Relaxed structures: Bi3Se3O

In Bi3Se3O, one O atom in 4 was replaced by H, F or Cl. All runs used one cell of 28 atoms, in which the atoms and the lattice relaxed.

Bi3Se3O (P63/m), relaxed in r2SCAN+D3(BJ) (our DFT code):
{"group": "P6_3/m", "cell": {"a": 8.625, "c": 6.077}, "sites": [["Bi", "6h", 0.0949, 0.3962, 0.25], ["O", "2c", "1/3", "2/3", 0.25], ["Se", "6h", 0.0695, 0.3734, 0.75]]}

Bi3Se3O (P63/m), relaxed in HSE06 (our DFT code):
{"group": "P6_3/m", "cell": {"a": 8.679, "c": 6.082}, "sites": [["Bi", "6h", 0.0963, 0.6972, 0.25], ["O", "2c", "1/3", "2/3", 0.25], ["Se", "6h", 0.0657, 0.6941, 0.75]]}

Bi3Se3O (P63/m), relaxed in HISS (our DFT code):
{"group": "P6_3/m", "cell": {"a": 8.645, "c": 6.067}, "sites": [["Bi", "6h", 0.0975, 0.6981, 0.75], ["O", "2d", "1/3", "2/3", 0.75], ["Se", "6h", 0.0661, 0.6937, 0.25]]}

Bi3Se3O (P63/m), relaxed in LDA (CP2K):
{"group": "P6_3/m", "cell": {"a": 8.565, "c": 6.008}, "sites": [["Bi", "6h", 0.092, 0.6986, 0.75], ["O", "2d", "1/3", "2/3", 0.75], ["Se", "6h", 0.0692, 0.6963, 0.25]]}

H substituting for O in Bi3Se3O (P63/m), 1 in 4, relaxed in r2SCAN (our DFT code):
{"group": "P-6", "cell": {"a": 8.672, "c": 12.193}, "sites": [["Bi", "3j", 0.2678, 0.0209, 0], ["Bi", "3k", 0.2688, 0.0307, 0.5], ["Bi", "6l", 0.0628, 0.6328, 0.2492], ["H", "1a", 0, 0, 0], ["O", "1b", 0, 0, 0.5], ["O", "2h", "1/3", "2/3", 0.2496], ["Se", "3j", 0.0246, 0.6186, 0], ["Se", "3k", 0.038, 0.6366, 0.5], ["Se", "6l", 0.291, 0.0265, 0.2505]]}

H substituting for O in Bi3Se3O (P63/m), 1 in 4, relaxed in PBEsol (our DFT code):
{"group": "P-6", "cell": {"a": 8.597, "c": 12.041}, "sites": [["Bi", "3j", 0.2675, 0.0187, 0], ["Bi", "3k", 0.2709, 0.0297, 0.5], ["Bi", "6l", 0.0601, 0.6329, 0.2491], ["H", "1a", 0, 0, 0], ["O", "1b", 0, 0, 0.5], ["O", "2h", "1/3", "2/3", 0.2491], ["Se", "3j", 0.0225, 0.6164, 0], ["Se", "3k", 0.0379, 0.635, 0.5], ["Se", "6l", 0.2892, 0.0274, 0.2501]]}

H substituting for O in Bi3Se3O (P63/m), 1 in 4, relaxed in r2SCAN+D3(BJ) (our DFT code):
{"group": "P-6", "cell": {"a": 8.605, "c": 12.133}, "sites": [["Bi", "3j", 0.2674, 0.0204, 0], ["Bi", "3k", 0.2708, 0.0321, 0.5], ["Bi", "6l", 0.0605, 0.631, 0.2493], ["H", "1a", 0, 0, 0], ["O", "1b", 0, 0, 0.5], ["O", "2h", "1/3", "2/3", 0.2491], ["Se", "3j", 0.0235, 0.6162, 0], ["Se", "3k", 0.0396, 0.6355, 0.5], ["Se", "6l", 0.2888, 0.0272, 0.2507]]}

H substituting for O in Bi3Se3O (P63/m), 1 in 4, relaxed in HSE06 (our DFT code):
{"group": "P-6", "cell": {"a": 8.66, "c": 12.137}, "sites": [["Bi", "3j", 0.2673, 0.0193, 0], ["Bi", "3k", 0.2678, 0.03, 0.5], ["Bi", "6l", 0.0638, 0.6333, 0.2492], ["H", "1a", 0, 0, 0], ["O", "1b", 0, 0, 0.5], ["O", "2h", "1/3", "2/3", 0.2494], ["Se", "3j", 0.0239, 0.6191, 0], ["Se", "3k", 0.0366, 0.6367, 0.5], ["Se", "6l", 0.2918, 0.0258, 0.2504]]}

H substituting for O in Bi3Se3O (P63/m), 1 in 4, relaxed in HISS (our DFT code):
{"group": "P-6", "cell": {"a": 8.624, "c": 12.111}, "sites": [["Bi", "3j", 0.2671, 0.0197, 0], ["Bi", "3k", 0.2676, 0.0312, 0.5], ["Bi", "6l", 0.0639, 0.6319, 0.2494], ["H", "1a", 0, 0, 0], ["O", "1b", 0, 0, 0.5], ["O", "2h", "1/3", "2/3", 0.2495], ["Se", "3j", 0.0244, 0.6195, 0], ["Se", "3k", 0.0381, 0.6374, 0.5], ["Se", "6l", 0.2908, 0.0251, 0.2508]]}

H substituting for O in Bi3Se3O (P63/m), 1 in 4, relaxed in LDA (CP2K):
{"group": "P-6", "cell": {"a": 8.546, "c": 11.995}, "sites": [["Bi", "3j", 0.2688, 0.0217, 0], ["Bi", "3k", 0.2733, 0.0314, 0.5], ["Bi", "6l", 0.0576, 0.6309, 0.2492], ["H", "1a", 0, 0, 0], ["O", "1b", 0, 0, 0.5], ["O", "2h", "1/3", "2/3", 0.2497], ["Se", "3j", 0.0241, 0.6179, 0], ["Se", "3k", 0.0382, 0.6352, 0.5], ["Se", "6l", 0.2887, 0.0273, 0.25]]}

F substituting for O in Bi3Se3O (P63/m), 1 in 4, relaxed in r2SCAN (our DFT code):
{"group": "P-6", "cell": {"a": 8.687, "c": 12.246}, "sites": [["Bi", "3j", 0.2923, 0.0251, 0], ["Bi", "3k", 0.2698, 0.0333, 0.5], ["Bi", "6l", 0.0659, 0.6391, 0.2515], ["F", "1a", 0, 0, 0], ["O", "1b", 0, 0, 0.5], ["O", "2h", "1/3", "2/3", 0.2517], ["Se", "3j", 0.036, 0.6349, 0], ["Se", "3k", 0.0402, 0.6391, 0.5], ["Se", "6l", 0.2995, 0.0307, 0.2496]]}

F substituting for O in Bi3Se3O (P63/m), 1 in 4, relaxed in PBEsol (our DFT code):
{"group": "P-6", "cell": {"a": 8.628, "c": 12.073}, "sites": [["Bi", "3j", 0.2938, 0.0274, 0], ["Bi", "3k", 0.2713, 0.0314, 0.5], ["Bi", "6l", 0.0647, 0.6413, 0.2508], ["F", "1a", 0, 0, 0], ["O", "1b", 0, 0, 0.5], ["O", "2h", "1/3", "2/3", 0.2508], ["Se", "3j", 0.0386, 0.6365, 0], ["Se", "3k", 0.04, 0.6378, 0.5], ["Se", "6l", 0.3008, 0.0329, 0.2495]]}

F substituting for O in Bi3Se3O (P63/m), 1 in 4, relaxed in r2SCAN+D3(BJ) (our DFT code):
{"group": "P-6", "cell": {"a": 8.621, "c": 12.198}, "sites": [["Bi", "3j", 0.2942, 0.0268, 0], ["Bi", "3k", 0.2717, 0.0344, 0.5], ["Bi", "6l", 0.0642, 0.6384, 0.2517], ["F", "1a", 0, 0, 0], ["O", "1b", 0, 0, 0.5], ["O", "2h", "1/3", "2/3", 0.2515], ["Se", "3j", 0.037, 0.6351, 0], ["Se", "3k", 0.0418, 0.6382, 0.5], ["Se", "6l", 0.2984, 0.0318, 0.2498]]}

F substituting for O in Bi3Se3O (P63/m), 1 in 4, relaxed in HSE06 (our DFT code):
{"group": "P-6", "cell": {"a": 8.665, "c": 12.23}, "sites": [["Bi", "3j", 0.2911, 0.0207, 0], ["Bi", "3k", 0.269, 0.0329, 0.5], ["Bi", "6l", 0.0663, 0.639, 0.2523], ["F", "1a", 0, 0, 0], ["O", "1b", 0, 0, 0.5], ["O", "2h", "1/3", "2/3", 0.2518], ["Se", "3j", 0.03, 0.6326, 0], ["Se", "3k", 0.0393, 0.6393, 0.5], ["Se", "6l", 0.3, 0.0296, 0.25]]}

F substituting for O in Bi3Se3O (P63/m), 1 in 4, relaxed in HISS (our DFT code):
{"group": "P-6", "cell": {"a": 8.602, "c": 12.283}, "sites": [["Bi", "3j", 0.2918, 0.0189, 0], ["Bi", "3k", 0.2692, 0.0335, 0.5], ["Bi", "6l", 0.0656, 0.638, 0.2545], ["F", "1a", 0, 0, 0], ["O", "1b", 0, 0, 0.5], ["O", "2h", "1/3", "2/3", 0.2533], ["Se", "3j", 0.0224, 0.6291, 0], ["Se", "3k", 0.0411, 0.6394, 0.5], ["Se", "6l", 0.2982, 0.0285, 0.2516]]}

F substituting for O in Bi3Se3O (P63/m), 1 in 4, relaxed in LDA (CP2K):
{"group": "P-6", "cell": {"a": 8.574, "c": 12.038}, "sites": [["Bi", "3j", 0.296, 0.0302, 0], ["Bi", "3k", 0.2742, 0.0339, 0.5], ["Bi", "6l", 0.0621, 0.6397, 0.2509], ["F", "1a", 0, 0, 0], ["O", "1b", 0, 0, 0.5], ["O", "2h", "1/3", "2/3", 0.2505], ["Se", "3j", 0.0375, 0.6362, 0], ["Se", "3k", 0.0411, 0.6384, 0.5], ["Se", "6l", 0.3002, 0.0327, 0.2492]]}

Cl substituting for O in Bi3Se3O (P63/m), 1 in 4, relaxed in r2SCAN (our DFT code):
{"group": "P-6", "cell": {"a": 8.749, "c": 11.965}, "sites": [["Bi", "3j", 0.4019, 0.1387, 0], ["Bi", "3k", 0.2723, 0.0385, 0.5], ["Bi", "6l", 0.0828, 0.6685, 0.2453], ["Cl", "1a", 0, 0, 0], ["O", "1b", 0, 0, 0.5], ["O", "2h", "1/3", "2/3", 0.2558], ["Se", "3j", 0.0891, 0.6613, 0], ["Se", "3k", 0.0509, 0.6513, 0.5], ["Se", "6l", 0.3381, 0.0525, 0.25]]}

Cl substituting for O in Bi3Se3O (P63/m), 1 in 4, relaxed in PBEsol (our DFT code):
{"group": "P-6", "cell": {"a": 8.638, "c": 11.856}, "sites": [["Bi", "3j", 0.3983, 0.1325, 0], ["Bi", "3k", 0.2759, 0.038, 0.5], ["Bi", "6l", 0.0798, 0.6695, 0.2459], ["Cl", "1a", 0, 0, 0], ["O", "1b", 0, 0, 0.5], ["O", "2h", "1/3", "2/3", 0.2577], ["Se", "3j", 0.0928, 0.6673, 0], ["Se", "3k", 0.0496, 0.647, 0.5], ["Se", "6l", 0.3393, 0.0553, 0.2492]]}

Cl substituting for O in Bi3Se3O (P63/m), 1 in 4, relaxed in r2SCAN+D3(BJ) (our DFT code):
{"group": "P-6", "cell": {"a": 8.675, "c": 11.909}, "sites": [["Bi", "3j", 0.4015, 0.1376, 0], ["Bi", "3k", 0.2744, 0.0392, 0.5], ["Bi", "6l", 0.0814, 0.6689, 0.2456], ["Cl", "1a", 0, 0, 0], ["O", "1b", 0, 0, 0.5], ["O", "2h", "1/3", "2/3", 0.257], ["Se", "3j", 0.0912, 0.6632, 0], ["Se", "3k", 0.0509, 0.6487, 0.5], ["Se", "6l", 0.3382, 0.0543, 0.2499]]}

Cl substituting for O in Bi3Se3O (P63/m), 1 in 4, relaxed in HSE06 (our DFT code):
{"group": "P-6", "cell": {"a": 8.732, "c": 11.919}, "sites": [["Bi", "3j", 0.4018, 0.1394, 0], ["Bi", "3k", 0.271, 0.0372, 0.5], ["Bi", "6l", 0.0823, 0.6663, 0.2454], ["Cl", "1a", 0, 0, 0], ["O", "1b", 0, 0, 0.5], ["O", "2h", "1/3", "2/3", 0.2551], ["Se", "3j", 0.0882, 0.6613, 0], ["Se", "3k", 0.0499, 0.6516, 0.5], ["Se", "6l", 0.3379, 0.0517, 0.2499]]}

Cl substituting for O in Bi3Se3O (P63/m), 1 in 4, relaxed in HISS (our DFT code):
{"group": "P-6", "cell": {"a": 8.703, "c": 11.88}, "sites": [["Bi", "3j", 0.4013, 0.1409, 0], ["Bi", "3k", 0.2701, 0.037, 0.5], ["Bi", "6l", 0.0824, 0.6646, 0.2454], ["Cl", "1a", 0, 0, 0], ["O", "1b", 0, 0, 0.5], ["O", "2h", "1/3", "2/3", 0.2545], ["Se", "3j", 0.088, 0.6612, 0], ["Se", "3k", 0.0503, 0.6522, 0.5], ["Se", "6l", 0.3364, 0.0507, 0.2501]]}

Cl substituting for O in Bi3Se3O (P63/m), 1 in 4, relaxed in LDA (CP2K):
{"group": "P-6", "cell": {"a": 8.585, "c": 11.814}, "sites": [["Bi", "3j", 0.3972, 0.1314, 0], ["Bi", "3k", 0.2794, 0.0414, 0.5], ["Bi", "6l", 0.0786, 0.6702, 0.2461], ["Cl", "1a", 0, 0, 0], ["O", "1b", 0, 0, 0.5], ["O", "2h", "1/3", "2/3", 0.2585], ["Se", "3j", 0.0939, 0.6683, 0], ["Se", "3k", 0.051, 0.6475, 0.5], ["Se", "6l", 0.3393, 0.0553, 0.2489]]}
